Relaxed structures: NiCuAl2

The amount of Fe in NiCuAl2 was varied, by putting it in place of one Cu atom in cells of 36, 24 and 16 atoms. In each cell the atoms and the lattice relaxed.

NiCuAl2 (Cm), relaxed in r2SCAN:
{"group": "Cm", "cell": {"a": 8.828, "b": 2.882, "c": 4.136, "beta": 108.88}, "sites": [["Al", "2a", 0.0128, 0.5, 0.5526], ["Al", "2a", 0.2427, 0.5, 0.2063], ["Cu", "2a", 0.4938, 0.5, 0.0368], ["Ni", "2a", 0.2507, 0, 0.7043]]}

Fe substituting for Cu in NiCuAl2 (Cm), 11.1% Fe, spin-polarized, relaxed in PBE:
36
Lattice="5.5036 -4.3784 -4.2767 -5.5036 -4.3784 4.2767 -7.7939 0 -3.5051" pbc="T T T"
Al -0.862 -4.378 -4.731
Al -5.295 -5.84 -4.46
Al -5.295 -2.917 -4.46
Cu -3.287 -4.378 -3.934
Ni 2.945 -4.378 -2.942
Ni -1.475 -5.841 -2.736
Ni -1.475 -2.916 -2.736
Ni -5.86 -7.269 -2.395
Ni -5.874 -4.378 -2.433
Ni -5.86 -1.488 -2.395
Al 0.473 -4.378 -2.222
Al -3.915 -5.841 -1.964
Al -3.915 -2.916 -1.964
Al -8.367 -7.33 -1.752
Al -8.367 -1.427 -1.752
Al -8.378 -4.378 -1.724
Al -1.899 -7.317 -0.683
Al -1.915 -4.378 -0.712
Al -1.899 -1.44 -0.683
Al -6.368 -5.823 -0.433
Al -6.368 -2.934 -0.433
Cu 0.105 -5.861 -0.153
Cu 0.105 -2.896 -0.153
Al -10.891 -4.378 -0.145
Cu -4.346 -7.271 0.114
Cu -4.324 -4.378 0.096
Cu -4.346 -1.485 0.114
Cu -8.803 -5.824 0.323
Cu -8.803 -2.932 0.323
Ni -2.523 -5.824 1.337
Ni -2.523 -2.932 1.337
Ni -7.006 -4.378 1.576
Al -5.043 -5.797 2.094
Al -5.043 -2.96 2.094
Al -9.452 -4.378 2.32
Fe -5.471 -4.378 4.091

Fe substituting for Cu in NiCuAl2 (Cm), 11.1% Fe, spin-polarized, relaxed in r2SCAN (doubtful):
36
Lattice="5.4898 -4.3194 -4.2563 -5.4898 -4.3194 4.2563 -7.7319 0 -3.4337" pbc="T T T"
Al -0.839 -4.319 -4.693
Al -5.245 -5.761 -4.395
Al -5.245 -2.878 -4.395
Cu -3.25 -4.319 -3.864
Ni 2.94 -4.319 -2.934
Ni -1.455 -5.757 -2.704
Ni -1.455 -2.882 -2.704
Ni -5.83 -7.181 -2.381
Ni -5.825 -4.319 -2.385
Ni -5.83 -1.458 -2.381
Al 0.475 -4.319 -2.202
Al -3.896 -5.764 -1.917
Al -3.896 -2.875 -1.917
Al -8.331 -7.209 -1.667
Al -8.331 -1.43 -1.667
Al -8.332 -4.319 -1.647
Al -1.885 -7.216 -0.677
Al -1.907 -4.319 -0.699
Al -1.885 -1.423 -0.677
Al -6.321 -5.752 -0.411
Al -6.321 -2.887 -0.411
Cu 0.102 -5.75 -0.14
Al -10.761 -4.319 -0.131
Cu 0.102 -2.888 -0.14
Cu -4.321 -7.183 0.134
Cu -4.31 -4.319 0.122
Cu -4.321 -1.456 0.134
Cu -8.735 -5.756 0.379
Cu -8.735 -2.883 0.379
Ni -2.526 -5.752 1.312
Ni -2.526 -2.887 1.312
Ni -6.961 -4.319 1.576
Al -5.021 -5.729 2.097
Al -5.021 -2.91 2.097
Al -9.408 -4.319 2.34
Fe -5.411 -4.319 4.133

Fe substituting for Cu in NiCuAl2 (Cm), 16.7% Fe, spin-polarized, relaxed in PBE:
24
Lattice="-3.3708 -4.3727 -3.7643 -3.3708 4.3727 -3.7643 5.5005 -4.3727 -4.2623" pbc="T T T"
Al -1.805 -2.932 -10.039
Al 0.193 -4.373 -8.757
Al 0.223 -1.426 -8.71
Cu -2.213 -4.373 -7.945
Cu -2.222 -1.481 -7.935
Ni -0.401 -5.818 -6.714
Ni -0.401 -2.928 -6.714
Ni -0.422 0 -6.695
Ni -4.809 -1.483 -6.451
Al 1.566 -1.441 -6.275
Al 1.53 -4.373 -6.227
Al -2.886 0 -5.994
Al -2.896 -2.96 -5.939
Al 3.594 -2.946 -4.946
Al -0.936 -4.373 -4.682
Al -0.865 -1.459 -4.71
Al -0.865 1.459 -4.71
Cu 1.148 -2.892 -4.171
Cu -3.287 -1.466 -3.932
Cu -3.287 1.466 -3.932
Ni -1.439 -2.89 -2.686
Ni -1.493 0 -2.705
Al 0.475 -1.412 -2.174
Fe 0.039 0 -0.17

Fe substituting for Cu in NiCuAl2 (Cm), 16.7% Fe, spin-polarized, relaxed in r2SCAN (doubtful):
24
Lattice="-3.3312 -4.3121 -3.71 -3.3312 4.3121 -3.71 5.4935 -4.3121 -4.2525" pbc="T T T"
Al -1.763 -2.876 -9.908
Al 0.231 -4.312 -8.684
Al 0.273 -1.415 -8.64
Cu -2.163 -4.312 -7.843
Cu -2.155 -1.464 -7.834
Ni -0.366 -5.739 -6.663
Ni -0.366 -2.885 -6.663
Ni -0.387 0 -6.644
Ni -4.767 -1.45 -6.394
Al 1.557 -4.312 -6.163
Al 1.568 -1.436 -6.198
Al -2.851 -2.906 -5.864
Al -2.845 0 -5.92
Al 3.604 -2.897 -4.93
Al -0.846 -4.312 -4.667
Al -0.836 -1.438 -4.668
Al -0.836 1.438 -4.668
Cu 1.177 -2.848 -4.124
Cu -3.247 -1.418 -3.864
Cu -3.247 1.418 -3.864
Fe -3.252 -4.312 -3.827
Ni -1.436 -2.862 -2.684
Ni -1.459 0 -2.676
Al 0.48 -1.406 -2.154

Fe substituting for Cu in NiCuAl2 (Cm), 25% Fe, spin-polarized, relaxed in PBE:
16
Lattice="-1.0666 2.8916 4.0103 -1.0666 -2.8916 4.0103 8.9099 0 -0.491" pbc="T T T"
Ni 6.318 0 0.761
Al 3.926 0 1.526
Al 5.946 -1.451 2.825
Al 5.946 1.451 2.825
Al 1.431 0 3.074
Cu 3.455 -1.43 3.568
Cu 3.455 1.43 3.568
Cu -0.939 0 3.902
Ni 5.267 0 4.824
Ni 0.895 -1.463 5.12
Ni 0.895 1.463 5.12
Al 7.233 -1.453 5.319
Al 7.233 1.453 5.319
Al 2.815 0 5.565
Al 0.292 0 7.091
Fe -2.089 0 7.853

Fe substituting for Cu in NiCuAl2 (Cm), 25% Fe, spin-polarized, relaxed in r2SCAN (doubtful):
16
Lattice="-1.1072 2.902 3.9301 -1.1072 -2.902 3.9301 8.8618 0 -0.5842" pbc="T T T"
Ni 6.267 0 0.681
Al 3.867 0 1.456
Al 5.872 -1.461 2.697
Al 5.872 1.461 2.697
Al 1.388 0 2.911
Cu 3.393 -1.432 3.459
Cu 3.393 1.432 3.459
Cu -0.986 0 3.853
Ni 5.16 0 4.641
Ni 0.838 -1.463 4.913
Ni 0.838 1.463 4.913
Al 7.095 -1.438 5.162
Al 7.095 1.438 5.162
Al 2.725 0 5.407
Al 0.277 0 6.855
Fe -2.128 0 7.803
